Relaxed structures from a DFT study of Cl on N's site in AlN (P63mc)

They can include metastable forms and reference structures, such as a clean host or a free molecule. Learned potentials proposed many of the starting structures, and made any amorphous part.

A periodic cell (Al32ClN31, charge +2), relaxed in r2SCAN:
64
Lattice="7.7677 2.6908 -4.9791 -1.5535 8.0724 -4.9791 7.7677 2.6908 4.9791" pbc="T T T"
N 7.787 9.839 -8.051
N 4.651 9.853 -8.051
Al 6.213 8.975 -7.45
Al 7.77 4.486 -5.57
N 7.767 6.322 -5.611
N 3.117 8.967 -5.566
N 6.218 8.974 -5.56
N 9.326 8.97 -5.566
N 10.878 11.659 -5.566
N 4.665 6.278 -5.549
Al 4.656 4.488 -4.981
Al 0.012 7.172 -4.982
Al 3.112 7.174 -4.969
Al 6.211 7.18 -4.98
Al 9.32 7.179 -4.98
Al 4.666 9.836 -4.958
Al 7.771 9.83 -4.95
Al 10.876 9.868 -4.979
Al 12.426 12.56 -4.978
Cl 7.771 4.485 -3.161
N 1.555 4.485 -3.084
N 4.623 4.487 -3.071
N 10.91 4.483 -3.073
N 3.108 7.178 -3.071
N 6.194 7.208 -3.071
N 9.332 7.193 -3.072
N 12.398 7.191 -3.073
N 7.779 9.839 -3.07
N 4.664 9.866 -3.083
N 10.886 9.861 -3.083
N 13.955 9.888 -3.073
Al 3.065 3.583 -2.474
Al -0.015 3.664 -2.535
Al 1.586 6.247 -2.481
Al 4.653 6.284 -2.476
Al 10.872 6.278 -2.471
Al 3.152 8.961 -2.481
Al 6.201 9.011 -2.473
Al 9.357 8.992 -2.48
Al 12.426 8.973 -2.468
Al 10.874 11.619 -2.481
Al 5.92 3.428 -2.341
Al 9.619 3.417 -2.34
Al 7.761 6.614 -2.343
N 1.594 0.876 -0.633
N 3.104 3.583 -0.577
N 4.66 6.28 -0.587
N 10.875 6.275 -0.581
N 13.947 6.261 -0.631
N 6.218 8.978 -0.577
N 9.329 8.965 -0.586
N 6.207 3.591 -0.527
N 9.33 3.585 -0.524
N 7.763 6.286 -0.527
Al 3.118 1.789 -0.004
Al 4.626 4.511 0.031
Al 10.909 4.503 0.028
Al 6.176 7.195 0.029
Al 9.351 7.188 0.02
Al 7.766 4.487 0.058
N 10.907 4.492 1.908
N 7.768 4.486 2.012
Al 9.391 3.55 2.445
Al 6.142 3.565 2.446

A periodic cell (Al32ClN31), relaxed in r2SCAN:
64
Lattice="7.7677 2.6908 -4.9791 -1.5535 8.0724 -4.9791 7.7677 2.6908 4.9791" pbc="T T T"
N 4.683 9.943 -8.012
N 7.788 9.907 -8.019
Al 3.144 8.987 -7.436
Al 6.218 9.019 -7.433
N 7.769 6.369 -5.749
N 4.679 6.28 -5.52
N 3.114 8.956 -5.542
N 6.222 8.97 -5.539
N 9.349 8.952 -5.534
N 10.914 11.661 -5.533
Al 4.706 4.475 -4.97
Al 9.286 7.147 -4.969
Al 0.024 7.213 -4.978
Al 6.255 7.158 -4.971
Al 12.445 12.619 -4.97
Al 3.125 7.178 -4.945
Al 4.656 9.801 -4.923
Al 7.792 9.8 -4.931
Al 10.878 9.876 -4.942
Cl 7.805 4.476 -3.766
N 1.633 4.534 -3.059
N 12.345 7.219 -3.057
N 4.667 9.79 -3.06
N 7.78 9.793 -3.067
N 13.914 9.933 -3.058
N 4.72 4.477 -3.038
N 10.858 4.462 -3.038
N 6.26 7.146 -3.039
N 9.275 7.136 -3.032
N 3.131 7.172 -3.046
N 10.868 9.883 -3.044
Al 3.142 3.603 -2.45
Al 4.689 6.273 -2.467
Al 10.844 6.266 -2.452
Al 6.226 8.949 -2.451
Al 9.335 8.947 -2.456
Al 1.582 6.298 -2.449
Al 3.113 8.951 -2.449
Al 12.414 8.989 -2.438
Al 6.212 3.607 -2.25
Al 9.365 3.569 -2.277
Al 7.757 6.295 -2.251
Al 0.013 1.796 -0.929
N 1.649 0.853 -0.771
N 13.913 6.25 -0.77
N 3.082 3.575 -0.555
N 4.662 6.289 -0.568
N 10.888 6.288 -0.559
N 6.223 9.014 -0.556
N 9.347 8.987 -0.563
N 9.417 3.545 -0.379
N 6.125 3.544 -0.344
N 7.772 6.396 -0.347
Al 7.768 4.495 -0.169
Al 3.095 1.771 0.002
Al 10.955 4.514 0.048
Al 4.583 4.515 0.056
Al 6.159 7.245 0.055
Al 9.387 7.23 0.056
N 10.955 4.528 1.912
N 7.775 4.492 2.023
Al 6.114 3.537 2.311
Al 9.438 3.531 2.321
Al 7.772 6.408 2.313

A periodic cell (Al32ClN31, charge -2), relaxed in r2SCAN:
64
Lattice="7.7677 2.6908 -4.9791 -1.5535 8.0724 -4.9791 7.7677 2.6908 4.9791" pbc="T T T"
N 4.648 9.952 -8.014
N 7.763 9.988 -7.998
Al 3.128 8.997 -7.447
Al 6.204 9.059 -7.432
N 7.746 6.376 -5.781
N 3.112 8.929 -5.569
N 9.325 8.979 -5.567
N 4.674 6.281 -5.515
N 6.207 8.959 -5.534
N 10.883 11.663 -5.535
Al 4.708 4.47 -4.972
Al 0.001 7.246 -4.958
Al 9.262 7.169 -5.005
Al 12.421 12.632 -4.976
Al 6.259 7.143 -4.945
Al 3.116 7.163 -4.941
Al 4.636 9.764 -4.897
Al 7.768 9.796 -4.93
Al 10.85 9.877 -4.947
Cl 7.708 4.436 -3.811
N 10.966 4.425 -3.129
N 1.594 4.562 -3.058
N 9.271 7.249 -3.127
N 7.762 9.79 -3.064
N 10.851 9.902 -3.051
N 13.873 9.955 -3.052
N 4.693 4.465 -3.036
N 3.148 7.147 -3.048
N 6.308 7.096 -3.008
N 12.253 7.206 -3.019
N 4.695 9.737 -3.043
Al 3.112 3.618 -2.474
Al 4.724 6.245 -2.453
Al 1.549 6.344 -2.467
Al 3.129 8.929 -2.459
Al 9.318 8.969 -2.465
Al 10.664 6.179 -2.418
Al 6.251 8.901 -2.437
Al 12.382 8.979 -2.434
Al 6.202 3.629 -2.185
Al 9.321 3.849 -2.235
Al 7.945 6.123 -2.231
Al -0.016 1.794 -0.955
N 1.633 0.854 -0.812
N 13.875 6.23 -0.828
N 3.05 3.578 -0.589
N 9.325 8.988 -0.558
N 4.633 6.279 -0.55
N 10.887 6.31 -0.507
N 6.206 9.013 -0.54
N 9.383 3.522 -0.293
N 7.73 6.397 -0.287
N 6.04 3.5 -0.22
Al 7.719 4.483 -0.224
Al 3.092 1.764 -0.033
Al 10.911 4.525 0.047
Al 4.517 4.5 0.107
Al 6.136 7.24 0.061
Al 9.354 7.218 0.058
N 10.934 4.534 1.911
N 7.733 4.491 2.026
Al 6.056 3.516 2.249
Al 9.399 3.538 2.267
Al 7.734 6.407 2.277

A periodic cell (Al32ClN31, charge -2, atomic moments summing to 0.7 μB), relaxed in r2SCAN:
64
Lattice="7.7677 2.6908 -4.9791 -1.5535 8.0724 -4.9791 7.7677 2.6908 4.9791" pbc="T T T"
N 4.627 9.946 -8.043
N 7.811 9.912 -8.041
Al 3.128 8.996 -7.44
Al 6.2 9.115 -7.424
N 7.749 6.383 -5.791
N 4.666 6.274 -5.526
N 3.104 8.942 -5.547
N 6.203 8.966 -5.53
N 9.327 8.958 -5.545
N 10.885 11.659 -5.544
Al 4.696 4.465 -4.972
Al 9.256 7.147 -4.979
Al 0.011 7.224 -4.983
Al 6.247 7.153 -4.972
Al 12.418 12.627 -4.98
Al 3.12 7.167 -4.934
Al 4.64 9.795 -4.914
Al 7.768 9.794 -4.922
Al 10.849 9.88 -4.943
Cl 7.771 4.48 -3.813
N 4.702 4.447 -3.051
N 10.858 4.425 -3.06
N 1.63 4.541 -3.053
N 6.266 7.157 -3.052
N 9.234 7.165 -3.064
N 4.65 9.771 -3.055
N 7.758 9.783 -3.061
N 3.157 7.147 -3.04
N 12.274 7.215 -3.04
N 10.835 9.888 -3.046
N 13.871 9.978 -3.041
Al 3.138 3.605 -2.454
Al 1.578 6.309 -2.46
Al 3.093 8.933 -2.459
Al 6.214 8.934 -2.455
Al 9.306 8.938 -2.461
Al 4.749 6.226 -2.45
Al 10.74 6.217 -2.444
Al 12.386 8.994 -2.442
Al 9.219 3.646 -2.217
Al 6.308 3.657 -2.21
Al 7.754 6.162 -2.211
Al -0.011 1.799 -0.961
N 1.637 0.85 -0.816
N 13.88 6.241 -0.814
N 3.059 3.573 -0.56
N 6.201 9.018 -0.56
N 9.342 8.984 -0.569
N 4.633 6.294 -0.546
N 10.871 6.289 -0.549
N 6.075 3.532 -0.256
N 9.42 3.529 -0.268
N 7.745 6.426 -0.258
Al 7.746 4.496 -0.236
Al 3.071 1.759 -0.002
Al 4.548 4.513 0.076
Al 10.936 4.519 0.058
Al 9.371 7.228 0.065
Al 6.134 7.258 0.075
N 10.942 4.534 1.92
N 7.741 4.5 2.023
Al 6.075 3.537 2.262
Al 9.407 3.538 2.26
Al 7.741 6.423 2.264

A periodic cell (Al32ClN31, charge -4), relaxed in r2SCAN:
64
Lattice="7.7677 2.6908 -4.9791 -1.5535 8.0724 -4.9791 7.7677 2.6908 4.9791" pbc="T T T"
N 7.765 9.932 -8.072
N 4.712 10.032 -7.966
Al 6.224 9.083 -7.42
N 7.756 6.389 -5.743
N 3.158 8.906 -5.651
N 4.689 6.267 -5.535
N 6.208 8.956 -5.526
N 9.324 8.951 -5.481
N 11.021 11.65 -5.376
Al 9.278 7.133 -4.96
Al 0.033 7.243 -5.021
Al 6.254 7.145 -4.943
Al 3.144 7.174 -4.943
Al 4.617 9.767 -4.882
Al 10.869 9.869 -4.918
Al 12.483 12.651 -4.91
Al 7.754 9.767 -4.84
Cl 7.884 4.42 -3.794
N 4.667 4.473 -3.095
N 3.201 7.141 -3.06
N 9.242 7.115 -3.051
N 1.583 4.61 -3.045
N 6.276 7.126 -3.039
N 12.276 7.212 -3.03
N 4.641 9.739 -3.014
N 7.764 9.677 -2.977
N 10.851 9.859 -3.036
N 13.875 9.979 -3.044
Al 3.102 3.629 -2.543
Al 10.925 11.704 -2.548
Al 10.728 6.142 -2.448
Al 4.75 6.226 -2.448
Al 1.576 6.444 -2.402
Al 2.966 8.918 -2.357
Al 6.202 8.896 -2.42
Al 9.323 8.89 -2.442
Al 12.395 8.979 -2.439
Al 9.754 3.666 -2.295
Al 6.203 3.765 -2.206
Al 7.768 6.042 -2.214
N 1.642 0.844 -0.908
Al -0.002 1.8 -0.947
N 13.893 6.234 -0.773
N 3.061 3.634 -0.671
N 9.366 8.983 -0.555
N 4.648 6.272 -0.538
N 10.874 6.293 -0.532
N 6.228 9.01 -0.534
N 6.063 3.494 -0.269
N 7.759 6.415 -0.292
Al 3.129 1.791 -0.234
Al 7.726 4.491 -0.219
Al 10.846 4.396 -0.098
Al 12.456 7.144 -0.008
Al 4.54 4.482 0.086
Al 6.152 7.246 0.068
Al 9.372 7.229 0.075
N 9.207 3.494 0.197
N 3.303 1.884 1.564
N 10.962 4.55 1.888
Al 9.366 3.523 2.121
N 7.646 4.559 2.103
Al 6.057 3.512 2.306
Al 7.737 6.439 2.321

A periodic cell (Al32ClN31, charge -4, atomic moments summing to 0.6 μB), relaxed in r2SCAN:
64
Lattice="7.7677 2.6908 -4.9791 -1.5535 8.0724 -4.9791 7.7677 2.6908 4.9791" pbc="T T T"
N 7.814 9.826 -8.185
N 4.672 9.967 -8.025
Al 3.155 8.999 -7.481
Al 6.242 9.139 -7.421
N 7.759 6.399 -5.716
N 3.163 8.911 -5.605
N 4.69 6.267 -5.533
N 6.213 8.966 -5.521
N 9.319 8.962 -5.501
N 10.898 11.664 -5.491
Al 4.69 4.457 -4.966
Al 9.275 7.149 -4.957
Al 6.253 7.165 -4.959
Al 12.424 12.62 -4.95
Al 3.144 7.162 -4.944
Al 4.644 9.801 -4.899
Al 7.75 9.851 -4.881
Al 10.853 9.881 -4.942
Cl 7.897 4.409 -3.775
N 4.698 4.468 -3.069
N 3.188 7.134 -3.052
N 6.255 7.148 -3.059
N 9.251 7.121 -3.053
N 10.859 9.872 -3.055
N 1.612 4.563 -3.036
N 12.273 7.207 -3.023
N 7.772 9.691 -2.985
N 4.649 9.769 -3.032
N 13.883 9.987 -3.026
Al 3.135 3.62 -2.49
Al 9.334 8.901 -2.464
Al 10.736 6.147 -2.434
Al 4.758 6.222 -2.439
Al 1.572 6.371 -2.433
Al 3.041 8.921 -2.432
Al 6.205 8.915 -2.448
Al 12.403 8.984 -2.441
Al 9.566 3.561 -2.344
Al 6.271 3.694 -2.237
Al 7.73 6.156 -2.244
N 1.659 0.839 -0.868
Al -0.005 1.798 -0.904
N 13.877 6.228 -0.745
N 3.07 3.618 -0.611
N 6.186 8.996 -0.568
N 9.387 8.964 -0.585
Al 7.807 4.457 -0.461
N 4.645 6.288 -0.535
N 10.877 6.298 -0.529
N 6.077 3.52 -0.286
N 7.76 6.421 -0.299
Al 3.128 1.772 -0.163
Al 7.797 9.891 -0.101
Al 10.806 4.463 -0.007
Al 4.566 4.495 0.09
Al 6.161 7.243 0.087
Al 9.368 7.222 0.079
N 9.22 3.58 0.321
N 3.252 1.816 1.672
N 10.994 4.559 1.941
Al 9.357 3.553 2.181
N 7.647 4.561 2.211
Al 6.081 3.545 2.323
Al 7.738 6.418 2.337

A periodic cell (Al32ClN31, charge -3, atomic moments summing to 0.3 μB), relaxed in r2SCAN:
64
Lattice="7.7677 2.6908 -4.9791 -1.5535 8.0724 -4.9791 7.7677 2.6908 4.9791" pbc="T T T"
N 4.62 9.945 -8.05
N 7.81 9.938 -8.04
Al 3.13 8.999 -7.45
Al 6.204 9.141 -7.418
N 7.749 6.383 -5.806
N 3.119 8.93 -5.565
N 9.324 8.975 -5.565
N 4.677 6.276 -5.52
N 6.208 8.959 -5.523
N 10.879 11.661 -5.548
Al 4.711 4.464 -4.971
Al 6.262 7.145 -4.959
Al 0.012 7.236 -4.977
Al 9.257 7.16 -5.006
Al 12.417 12.633 -4.986
Al 3.129 7.16 -4.934
Al 4.643 9.779 -4.899
Al 7.766 9.795 -4.921
Al 10.843 9.884 -4.946
Cl 7.725 4.449 -3.828
N 10.925 4.402 -3.118
N 1.625 4.553 -3.05
N 9.243 7.226 -3.124
N 7.759 9.782 -3.056
N 10.837 9.9 -3.051
N 4.706 4.444 -3.047
N 3.175 7.134 -3.041
N 6.296 7.135 -3.038
N 12.23 7.211 -3.014
N 4.676 9.743 -3.043
N 13.856 9.991 -3.03
Al 3.137 3.614 -2.467
Al 1.573 6.328 -2.472
Al 3.113 8.922 -2.467
Al 9.312 8.95 -2.47
Al 4.777 6.213 -2.438
Al 10.632 6.154 -2.415
Al 6.235 8.911 -2.446
Al 12.377 8.986 -2.436
Al 6.303 3.655 -2.18
Al 9.228 3.774 -2.2
Al 7.864 6.11 -2.203
Al -0.015 1.795 -0.973
N 1.64 0.85 -0.833
N 13.873 6.232 -0.842
N 3.054 3.575 -0.58
N 6.203 9.017 -0.553
N 9.344 8.982 -0.57
N 4.627 6.29 -0.535
N 10.887 6.303 -0.515
Al 7.725 4.493 -0.262
N 6.042 3.515 -0.178
N 9.406 3.527 -0.22
N 7.733 6.426 -0.216
Al 3.085 1.756 -0.027
Al 4.52 4.508 0.11
Al 10.923 4.528 0.056
Al 9.368 7.22 0.067
Al 6.128 7.257 0.086
N 10.944 4.539 1.921
N 7.729 4.502 2.031
Al 6.052 3.529 2.224
Al 9.396 3.543 2.229
Al 7.732 6.424 2.24

A periodic cell (Al32ClN31, charge -1, atomic moments summing to 0.3 μB), relaxed in r2SCAN:
64
Lattice="7.7677 2.6908 -4.9791 -1.5535 8.0724 -4.9791 7.7677 2.6908 4.9791" pbc="T T T"
N 4.661 9.97 -8.001
N 7.767 9.96 -8.001
Al 3.131 8.997 -7.438
Al 6.202 9.042 -7.434
N 7.747 6.371 -5.769
N 3.104 8.942 -5.553
N 4.663 6.278 -5.526
N 6.206 8.965 -5.54
N 9.328 8.959 -5.545
N 10.89 11.662 -5.53
Al 6.244 7.15 -4.963
Al 0.004 7.231 -4.967
Al 9.263 7.151 -4.979
Al 12.424 12.627 -4.968
Al 3.111 7.169 -4.942
Al 4.638 9.78 -4.911
Al 7.773 9.793 -4.928
Al 10.854 9.875 -4.943
Cl 7.759 4.461 -3.787
N 4.666 4.47 -3.056
N 10.908 4.451 -3.076
N 1.597 4.551 -3.062
N 9.251 7.168 -3.064
N 4.67 9.766 -3.054
N 7.763 9.787 -3.066
N 13.885 9.948 -3.062
N 6.269 7.13 -3.032
N 3.132 7.161 -3.045
N 12.298 7.212 -3.046
N 10.846 9.892 -3.046
Al 3.104 3.61 -2.461
Al 1.558 6.323 -2.455
Al 4.703 6.253 -2.46
Al 3.116 8.938 -2.451
Al 9.312 8.945 -2.459
Al 10.766 6.236 -2.447
Al 6.23 8.926 -2.444
Al 12.39 8.988 -2.443
Al 6.179 3.664 -2.221
Al 9.339 3.71 -2.247
Al 7.796 6.163 -2.24
Al -0.01 1.794 -0.942
N 1.633 0.853 -0.794
N 13.882 6.24 -0.799
N 3.058 3.576 -0.569
N 4.635 6.285 -0.558
N 9.326 8.987 -0.56
N 10.864 6.289 -0.549
N 6.204 9.014 -0.546
N 6.081 3.516 -0.292
N 9.398 3.526 -0.327
N 7.745 6.397 -0.321
Al 7.739 4.492 -0.188
Al 3.085 1.767 -0.013
Al 12.453 7.161 -0.002
Al 4.55 4.507 0.073
Al 10.926 4.515 0.055
Al 6.141 7.24 0.051
Al 9.357 7.226 0.055
N 10.934 4.53 1.915
N 7.746 4.492 2.018
Al 6.081 3.526 2.284
Al 9.411 3.53 2.296
Al 7.741 6.41 2.296

A periodic cell (Al32ClN31, charge +1, atomic moments summing to 0.4 μB), relaxed in r2SCAN:
64
Lattice="7.7677 2.6908 -4.9791 -1.5535 8.0724 -4.9791 7.7677 2.6908 4.9791" pbc="T T T"
N 4.633 9.849 -8.042
N 7.781 9.847 -8.048
Al 6.205 8.973 -7.459
N 4.659 6.269 -5.571
N 7.768 6.314 -5.63
N 3.126 8.966 -5.561
N 6.222 8.968 -5.575
N 9.322 8.963 -5.582
N 10.872 11.654 -5.557
Al 7.769 4.488 -5.512
Al 3.126 7.177 -4.96
Al 6.205 7.168 -4.996
Al 9.328 7.168 -4.994
Al 7.772 9.845 -4.977
Al 10.861 9.857 -4.963
Al 12.411 12.563 -4.967
Al 4.681 9.827 -4.942
N 1.556 4.483 -3.079
N 4.624 4.475 -3.074
Cl 7.764 4.54 -3.122
N 10.936 4.468 -3.077
N 3.111 7.17 -3.062
N 6.147 7.166 -3.123
N 9.386 7.154 -3.126
N 12.424 7.17 -3.076
N 4.703 9.842 -3.063
N 10.846 9.842 -3.068
N 7.779 9.919 -3.126
N 13.941 9.882 -3.067
Al 3.07 3.581 -2.483
Al 1.581 6.251 -2.49
Al 4.653 6.273 -2.477
Al 10.884 6.269 -2.484
Al 3.176 8.948 -2.472
Al 9.267 8.951 -2.454
Al 12.4 8.961 -2.48
Al 10.859 11.606 -2.476
Al 9.599 3.442 -2.375
Al 6.292 8.961 -2.446
Al 5.939 3.434 -2.349
Al 7.765 6.83 -2.283
N 1.591 0.883 -0.627
N 3.116 3.575 -0.598
N 9.33 3.594 -0.562
N 4.656 6.277 -0.58
N 10.872 6.277 -0.587
N 13.949 6.266 -0.624
N 6.209 3.576 -0.532
N 7.759 6.267 -0.492
N 6.192 8.997 -0.531
N 9.349 8.987 -0.542
Al 3.129 1.788 -0.004
Al 4.635 4.5 0.029
Al 10.898 4.5 0.019
Al 6.181 7.198 0.035
Al 9.339 7.194 0.021
Al 12.42 7.181 -0.005
Al 7.776 9.857 0.001
Al 7.769 4.479 0.052
N 10.901 4.496 1.901
N 7.766 4.488 1.999
Al 9.38 3.575 2.445
Al 7.746 6.344 2.434
Al 6.169 3.546 2.452

A periodic cell (Al78ClN77, charge +2), relaxed in r2SCAN:
156
Lattice="10.8748 2.6908 4.9791 6.2141 5.3816 -9.9581 -1.5535 8.0724 9.9581" pbc="T T T"
Al 8.071 6.107 -7.33
N 10.874 6.279 -5.557
N 4.65 6.274 -5.532
N 7.782 6.273 -5.525
Al 12.429 7.174 -4.965
Al 4.667 4.461 -4.934
Al 6.215 7.176 -4.944
Al 9.347 7.189 -4.928
N 4.663 4.486 -3.054
N 15.518 7.145 -3.076
N 6.217 7.177 -3.065
N 12.426 7.174 -3.059
N 7.766 9.862 -3.056
N 10.853 9.874 -3.074
N 13.944 9.868 -3.078
N 7.767 4.485 -3.045
N 9.33 7.174 -3.044
Al 3.112 3.588 -2.476
Al 6.212 3.582 -2.466
Al 13.956 6.23 -2.484
Al 4.664 6.28 -2.466
Al 7.768 6.281 -2.466
Al 10.876 6.268 -2.454
Al 6.212 8.97 -2.465
Al 9.316 8.971 -2.466
Al 12.372 8.973 -2.482
Al 15.234 8.798 -2.357
N 1.593 0.874 -0.638
N 3.102 3.584 -0.575
N 6.21 3.583 -0.574
N 4.662 6.278 -0.574
N 7.763 6.284 -0.577
N 13.992 6.282 -0.589
N 6.213 8.97 -0.572
N 9.326 8.973 -0.577
N 12.432 8.977 -0.586
N 4.662 11.669 -0.574
N 7.775 11.655 -0.576
N 10.878 11.659 -0.581
N 13.985 11.659 -0.577
N 10.879 6.273 -0.545
Al 3.123 1.791 -0.009
Al 4.661 4.485 0.012
Al 7.753 4.492 0.001
Al 10.878 4.483 0.046
Al 3.114 7.182 0.008
Al 6.211 7.178 0.017
Al 9.311 7.184 0.002
Al 12.443 7.185 0
Al 4.663 9.868 0.014
Al 7.77 9.86 0.01
Al 10.874 9.871 0.017
Al 13.961 9.884 0.046
Al 6.224 12.546 -0.005
Al 9.328 12.553 0.01
Al 12.423 12.557 0.013
Cl 0.002 1.794 1.815
N 3.148 1.792 1.904
N 1.571 4.514 1.902
N 4.654 4.484 1.912
N 7.745 4.496 1.895
N 3.127 7.187 1.904
N 6.213 7.177 1.913
N 9.305 7.188 1.895
N 12.451 7.193 1.894
N 4.664 9.874 1.913
N 7.77 9.85 1.909
N 10.877 9.864 1.915
N 13.987 9.871 1.926
N 6.235 12.528 1.905
N 9.323 12.557 1.915
N 12.43 12.551 1.912
N 15.534 12.557 1.925
N 10.878 4.484 2.02
Al 9.251 3.547 2.432
Al 10.878 6.36 2.432
Al 3.116 3.592 2.511
Al 6.205 3.59 2.498
Al 1.586 6.325 2.494
Al 4.668 6.28 2.501
Al 7.76 6.285 2.495
Al 3.118 8.971 2.499
Al 6.213 8.965 2.502
Al 9.322 8.973 2.5
Al 12.434 8.981 2.506
Al 7.798 11.615 2.502
Al 4.664 11.65 2.512
Al 10.88 11.656 2.504
Al 13.981 11.663 2.516
Al 9.381 14.348 2.501
Al 12.435 14.336 2.5
N 9.286 3.568 4.339
Al 10.878 4.483 4.35
N 10.875 6.32 4.34
N 0 3.6 4.425
N 3.103 3.583 4.404
N 6.207 3.585 4.399
N 1.562 6.273 4.391
N 4.662 6.278 4.399
N 7.773 6.275 4.399
N 3.113 8.969 4.395
N 6.217 8.97 4.401
N 9.319 8.976 4.402
N 12.43 8.975 4.404
N 4.664 11.664 4.406
N 7.766 11.665 4.4
N 10.87 11.659 4.403
N 13.983 11.667 4.409
N 12.425 14.345 4.402
Al 1.577 4.495 5.022
Al 4.658 4.491 4.987
Al 7.756 4.484 4.969
Al 3.114 7.178 4.99
Al 6.214 7.176 4.985
Al 9.315 7.185 4.969
Al 12.433 7.185 4.971
Al 1.568 9.868 4.978
Al 4.664 9.861 4.991
Al 7.764 9.869 4.992
Al 10.875 9.869 4.99
Al 6.215 12.532 5.031
Al 12.424 12.549 4.99
Al 9.323 12.556 4.999
Al 13.976 15.24 4.972
N 0.009 7.149 6.871
N 3.105 7.179 6.888
N 6.212 7.177 6.886
N 9.3 7.207 6.879
N 1.579 9.875 6.871
N 4.665 9.869 6.887
N 7.753 9.889 6.892
N 10.874 9.863 6.898
N 12.422 12.532 6.892
N 9.321 12.555 6.902
Al 0.075 8.927 7.413
Al 1.564 6.271 7.485
Al 4.657 6.284 7.479
Al 7.751 6.288 7.487
Al 3.123 8.97 7.479
Al 6.21 8.971 7.477
Al 9.292 9.015 7.474
Al 7.768 11.672 7.504
Al 10.867 11.655 7.495
Al 10.872 6.627 7.6
N 3.116 8.965 9.379
N 6.217 8.965 9.373
N 9.323 8.961 9.369
N 7.774 11.664 9.414
N 10.872 11.66 9.407
Al 9.298 7.183 10.003
Al 4.669 9.863 9.965
Al 7.766 9.853 9.959
Al 10.88 9.851 9.957
N 7.772 9.841 11.853
N 4.685 9.871 11.866
Al 9.328 8.966 12.462

A periodic cell (Al78ClN77), relaxed in r2SCAN:
156
Lattice="10.8748 2.6908 4.9791 6.2141 5.3816 -9.9581 -1.5535 8.0724 9.9581" pbc="T T T"
Al 7.783 6.275 -7.253
N 10.895 6.284 -5.543
N 4.556 6.228 -5.399
N 7.87 6.225 -5.386
Al 6.211 7.182 -5.123
Al 12.44 7.185 -4.963
Al 4.65 4.451 -4.91
Al 9.37 7.186 -4.898
N 6.209 7.182 -3.117
N 12.435 7.185 -3.056
N 15.546 7.229 -3.064
N 10.89 9.88 -3.071
N 14.026 9.856 -3.069
N 4.663 4.464 -3.029
N 7.772 4.455 -3.014
N 9.354 7.192 -3.012
N 7.795 9.877 -3.029
Al 3.104 3.587 -2.479
Al 6.209 3.569 -2.461
Al 4.669 6.29 -2.512
Al 7.752 6.292 -2.529
Al 10.891 6.28 -2.452
Al 14 6.296 -2.491
Al 6.213 8.962 -2.512
Al 9.341 8.989 -2.459
Al 12.443 8.988 -2.484
Al 15.522 8.97 -2.284
N 3.077 3.577 -0.58
N 6.19 3.576 -0.575
N 4.653 6.277 -0.594
N 7.748 6.294 -0.62
N 13.989 6.272 -0.601
N 6.205 8.981 -0.592
N 9.317 8.995 -0.573
N 12.408 8.995 -0.588
N 4.662 11.694 -0.577
N 7.76 11.674 -0.567
N 10.866 11.67 -0.576
N 13.978 11.666 -0.562
N 10.882 6.279 -0.538
Al 3.08 1.78 0.001
Al 4.635 4.485 0
Al 7.729 4.508 -0.044
Al 10.878 4.485 0.024
Al 3.107 7.177 0.002
Al 6.198 7.187 -0.013
Al 9.289 7.196 -0.043
Al 12.46 7.203 -0.026
Al 4.661 9.89 0.004
Al 7.752 9.878 0.005
Al 10.862 9.879 0.019
Al 6.215 12.596 0.004
Al 9.314 12.565 0.02
Al 12.418 12.56 0.018
Al 13.936 9.882 0.075
N 7.706 4.513 1.843
N 9.27 7.214 1.843
N 3.066 1.778 1.926
N 1.514 4.457 1.918
N 4.626 4.482 1.907
N 3.105 7.176 1.9
N 6.197 7.188 1.896
N 12.47 7.215 1.855
N 4.661 9.897 1.908
N 7.75 9.888 1.909
N 10.864 9.87 1.921
N 6.208 12.611 1.927
N 9.313 12.564 1.922
N 12.41 12.556 1.92
N 10.872 4.487 1.999
N 13.959 9.893 1.958
N 15.508 12.571 1.956
Al 9.19 3.527 2.342
Al 10.868 6.425 2.338
Al 3.078 3.577 2.515
Al 6.182 3.597 2.492
Al 1.56 6.267 2.488
Al 4.653 6.28 2.492
Al 7.749 6.291 2.474
Al 3.118 8.973 2.481
Al 6.205 8.98 2.494
Al 9.297 8.99 2.496
Al 12.425 8.986 2.52
Al 4.662 11.693 2.513
Al 7.754 11.677 2.51
Al 10.862 11.664 2.514
Al 13.966 11.676 2.536
Al 12.413 14.341 2.507
Al 9.307 14.357 2.513
Al 10.872 4.489 4.057
N 9.24 3.55 4.199
N 10.87 6.371 4.196
N 3.109 3.587 4.421
N 6.214 3.595 4.397
N 1.582 6.287 4.383
N 4.67 6.282 4.393
N 7.78 6.274 4.38
N 3.125 8.969 4.377
N 6.22 8.966 4.397
N 9.318 8.967 4.401
N 12.421 8.969 4.416
N 7.775 11.647 4.413
N 4.665 11.667 4.42
N 10.87 11.664 4.415
N 13.975 11.674 4.427
N 12.435 14.354 4.41
N -0.001 3.71 4.559
Al 1.581 9.871 4.943
Al 1.584 4.52 5.047
Al 4.667 4.493 4.989
Al 7.789 4.477 4.966
Al 3.122 7.184 4.981
Al 6.228 7.169 4.983
Al 9.343 7.162 4.965
Al 12.394 7.163 4.977
Al 4.669 9.864 4.984
Al 7.772 9.858 4.994
Al 10.87 9.868 4.996
Al 9.317 12.562 5.006
Al 12.423 12.564 5.004
Al 13.982 15.286 4.975
Al 6.233 12.517 5.058
Cl 10.879 4.486 6.179
N 0.007 7.123 6.831
N 1.602 9.885 6.827
N 9.354 7.145 6.887
N 3.112 7.182 6.887
N 6.234 7.165 6.886
N 4.672 9.857 6.883
N 7.774 9.86 6.897
N 10.876 9.868 6.9
N 9.323 12.56 6.913
N 12.427 12.565 6.903
Al 0.121 8.9 7.326
Al 1.565 6.276 7.494
Al 4.669 6.286 7.481
Al 7.79 6.268 7.49
Al 9.326 8.949 7.465
Al 3.125 8.973 7.479
Al 6.217 8.958 7.471
Al 7.778 11.651 7.503
Al 10.877 11.661 7.489
Al 10.87 6.297 7.674
N 0.076 8.93 9.181
N 3.1 8.975 9.382
N 6.196 8.966 9.367
N 9.307 8.97 9.356
N 7.768 11.667 9.417
N 10.873 11.655 9.406
Al 7.755 9.845 9.931
Al 10.879 9.827 9.926
Al 9.29 7.208 10.032
Al 4.649 9.865 9.975
N 7.751 9.82 11.813
N 4.65 9.87 11.876
Al 9.316 8.977 12.461
